Relaxed structures: Cu2S

In Cu2S, every S atom was replaced by Se or Te. Each began in the structure of Cu2S, and the atoms and the lattice relaxed within its symmetry.

Cu2Se (P43212), relaxed in PBEsol (our DFT code):
{"group": "P4_32_12", "cell": {"a": 4.259, "c": 10.432}, "sites": [["Cu", "8b", 0.0612, 0.388, 0.0822], ["Se", "4a", 0.1037, 0.1037, 0.5]]}

Cu2Se (P43212), relaxed in vdW-DF3-opt1 (Quantum ESPRESSO):
{"group": "P4_32_12", "cell": {"a": 4.27, "c": 10.473}, "sites": [["Cu", "8b", 0.0589, 0.384, 0.082], ["Se", "4a", 0.1079, 0.1079, 0.5]]}

Cu2Se (P43212), relaxed in PBEsol+U (VASP):
{"group": "P4_32_12", "cell": {"a": 4.203, "c": 10.856}, "sites": [["Cu", "8b", 0.0803, 0.4136, 0.084], ["Se", "4a", 0.0771, 0.0771, 0.5]]}

Cu2Se (P43212), relaxed in r2SCAN (our DFT code):
{"group": "P4_32_12", "cell": {"a": 4.267, "c": 10.774}, "sites": [["Cu", "8b", 0.0724, 0.3936, 0.0818], ["Se", "4a", 0.0957, 0.0957, 0.5]]}

Cu2Se (P43212), relaxed in HSE06 (our DFT code) (doubtful: it relaxed to a cell whose proportions differ from the given one's by over 8%):
{"group": "P4_32_12", "cell": {"a": 4.259, "c": 11.293}, "sites": [["Cu", "8b", 0.0781, 0.5896, 0.8326], ["Se", "4a", 0.0698, 0.0698, 0.5]]}

Cu2Te (P43212), relaxed in PBEsol (our DFT code):
{"group": "P4_32_12", "cell": {"a": 4.517, "c": 10.778}, "sites": [["Cu", "8b", 0.0597, 0.3675, 0.0836], ["Te", "4a", 0.1218, 0.1218, 0.5]]}

Cu2Te (P43212), relaxed in vdW-DF3-opt1 (Quantum ESPRESSO):
{"group": "P4_32_12", "cell": {"a": 4.521, "c": 10.942}, "sites": [["Cu", "8b", 0.0597, 0.3599, 0.0835], ["Te", "4a", 0.1306, 0.1306, 0.5]]}

Cu2Te (P43212), relaxed in PBEsol+U (VASP):
{"group": "P4_32_12", "cell": {"a": 4.468, "c": 11.38}, "sites": [["Cu", "8b", 0.0744, 0.3916, 0.0841], ["Te", "4a", 0.0974, 0.0974, 0.5]]}

Cu2Te (P43212), relaxed in r2SCAN (our DFT code):
{"group": "P4_32_12", "cell": {"a": 4.503, "c": 11.403}, "sites": [["Cu", "8b", 0.0753, 0.3773, 0.0825], ["Te", "4a", 0.11, 0.11, 0.5]]}

Cu2Te (P43212), relaxed in HSE06 (our DFT code) (doubtful: it relaxed to a cell whose proportions differ from the given one's by over 8%):
{"group": "P4_32_12", "cell": {"a": 4.521, "c": 11.858}, "sites": [["Cu", "8b", 0.0815, 0.4018, 0.0831], ["Te", "4a", 0.0882, 0.0882, 0.5]]}

Cu2Se (P43212), held on the lattice of Cu2S, relaxed in PBEsol (our DFT code):
{"group": "P4_32_12", "cell": {"a": 4.039, "c": 10.371}, "sites": [["Cu", "8b", 0.0601, 0.3842, 0.0832], ["Se", "4a", 0.1153, 0.1153, 0.5]]}

Cu2Se (P43212), held on the lattice of Cu2S, relaxed in vdW-DF3-opt1 (Quantum ESPRESSO):
{"group": "P4_32_12", "cell": {"a": 4.055, "c": 10.393}, "sites": [["Cu", "8b", 0.0583, 0.3805, 0.083], ["Se", "4a", 0.1192, 0.1192, 0.5]]}

Cu2Se (P43212), held on the lattice of Cu2S, relaxed in PBEsol+U (VASP):
{"group": "P4_32_12", "cell": {"a": 3.977, "c": 10.686}, "sites": [["Cu", "8b", 0.0766, 0.4009, 0.0852], ["Se", "4a", 0.0957, 0.0957, 0.5]]}

Cu2Se (P43212), held on the lattice of Cu2S, relaxed in r2SCAN (our DFT code):
{"group": "P4_32_12", "cell": {"a": 4.06, "c": 10.597}, "sites": [["Cu", "8b", 0.0677, 0.3885, 0.0831], ["Se", "4a", 0.1086, 0.1086, 0.5]]}

Cu2Se (P43212), held on the lattice of Cu2S, relaxed in HSE06 (our DFT code):
{"group": "P4_32_12", "cell": {"a": 4.051, "c": 11.057}, "sites": [["Cu", "8b", 0.0827, 0.4106, 0.0845], ["Se", "4a", 0.086, 0.086, 0.5]]}
